Relaxed structures: Sn2PtS4Se2

Sheets with different numbers of (001) layers were taken from layered Sn2PtS4Se2, stacked as in the bulk. Indices refer to the conventional cell of the ordered crystal (Cm). Each sheet stands free in vacuum, and its atoms and in-plane lattice relaxed.

Sn2PtS4Se2 (Cm), relaxed in rVV10 (our DFT code) (doubtful: it relaxed to a cell whose proportions differ from the given one's by over 8%):
{"group": "Cm", "cell": {"a": 19.477, "b": 3.761, "c": 5.698, "beta": 91.01}, "sites": [["Pt", "2a", 0.0012, 0, 0.0036], ["S", "2a", 0.0489, 0.5, 0.7837], ["S", "2a", 0.103, 0, 0.2654], ["S", "2a", 0.2813, 0.5, 0.2625], ["S", "2a", 0.4524, 0, 0.2242], ["Se", "2a", 0.2167, 0, 0.7238], ["Se", "2a", 0.398, 0.5, 0.7221], ["Sn", "2a", 0.1643, 0.5, 0.0237], ["Sn", "2a", 0.3342, 0, 0.991]]}

A sheet of Sn2PtS4Se2 (Cm), 1 layer, relaxed in HSE06+D3 (VASP):
9
Lattice="9.6109 -0.0048 0 -0.6929 3.588 0 0 0 16.0947" pbc="T T F"
Se 4.843 2.796 6.501
Se 1.894 0.366 6.577
S 8.354 1.613 6.869
Sn 2.737 2.39 8.081
Pt 8.897 3.579 8.112
Sn 6.206 1.199 8.166
S 0.556 1.968 9.353
S 6.992 3.211 9.521
S 4.111 0.794 9.568

A sheet of Sn2PtS4Se2 (Cm), 1 layer, relaxed in rVV10 (our DFT code):
9
Lattice="9.8382 -0.002 0 -0.7083 3.6673 0 0 0 16.0947" pbc="T T F"
Se 1.939 0.374 6.537
Se 4.957 2.859 6.454
S 8.552 1.652 6.833
Sn 2.804 2.444 8.086
Pt 9.108 3.661 8.11
Sn 6.352 1.227 8.167
S 0.564 2.011 9.389
S 4.212 0.813 9.613
S 7.162 3.285 9.557

A sheet of Sn2PtS4Se2 (Cm), 1 layer, relaxed in r2SCAN+D3(BJ) (our DFT code):
9
Lattice="9.6462 -0.0049 0 -0.6955 3.6013 0 0 0 16.0947" pbc="T T F"
Se 4.86 2.806 6.491
Se 1.907 0.368 6.569
S 8.381 1.619 6.853
Sn 2.748 2.399 8.084
Pt 8.93 3.592 8.109
Sn 6.227 1.203 8.164
S 0.558 1.976 9.367
S 7.015 3.223 9.53
S 4.127 0.797 9.581

A sheet of Sn2PtS4Se2 (Cm), 2 layers, relaxed in HSE06+D3 (VASP):
18
Lattice="9.6142 -0.005 0 -0.6932 3.5895 0 0 0 21.7936" pbc="T T F"
Se 4.858 2.8 6.336
Se 1.891 0.365 6.397
S 8.358 1.614 6.706
Sn 2.738 2.39 7.894
Pt 8.905 3.581 7.945
Sn 6.214 1.2 8.006
S 0.565 1.971 9.179
S 4.106 0.793 9.382
S 7.006 3.215 9.359
Se 1.983 0.383 12.439
Se 4.942 2.816 12.39
S 8.44 1.63 12.736
Sn 2.827 2.408 13.946
Pt 0.068 0.013 13.973
Sn 6.302 1.217 14.05
S 0.647 1.987 15.211
S 4.196 0.81 15.438
S 7.094 3.232 15.397

A sheet of Sn2PtS4Se2 (Cm), 2 layers, relaxed in rVV10 (our DFT code):
18
Lattice="9.8715 -0.0016 0 -0.7105 3.6788 0 0 0 21.7936" pbc="T T F"
Se 4.998 2.873 6.438
Se 1.931 0.373 6.489
S 8.579 1.657 6.822
Sn 2.808 2.45 8.02
Pt 9.145 3.674 8.09
Sn 6.386 1.233 8.157
S 0.577 2.019 9.358
S 4.207 0.812 9.554
S 7.211 3.301 9.551
Se 2.025 0.391 12.241
Se 5.089 2.891 12.222
S 8.659 1.672 12.559
Pt 0.068 0.013 13.82
Sn 2.903 2.469 13.798
Sn 6.475 1.25 13.934
S 0.661 2.036 15.09
S 4.3 0.83 15.336
S 7.3 3.318 15.303

A sheet of Sn2PtS4Se2 (Cm), 2 layers, relaxed in r2SCAN+D3(BJ) (our DFT code):
18
Lattice="9.6534 -0.0051 0 -0.6961 3.6045 0 0 0 21.7936" pbc="T T F"
Se 4.888 2.814 6.403
Se 1.908 0.369 6.456
S 8.392 1.621 6.767
Sn 2.755 2.401 7.962
Pt 8.949 3.598 8.016
Sn 6.246 1.206 8.083
S 0.575 1.98 9.266
S 7.046 3.23 9.449
S 4.125 0.797 9.461
Se 4.96 2.827 12.315
Se 1.986 0.384 12.351
S 8.461 1.634 12.647
Pt 0.061 0.012 13.894
Sn 2.833 2.417 13.871
Sn 6.321 1.221 13.984
S 0.644 1.994 15.147
S 7.118 3.244 15.338
S 4.203 0.812 15.376
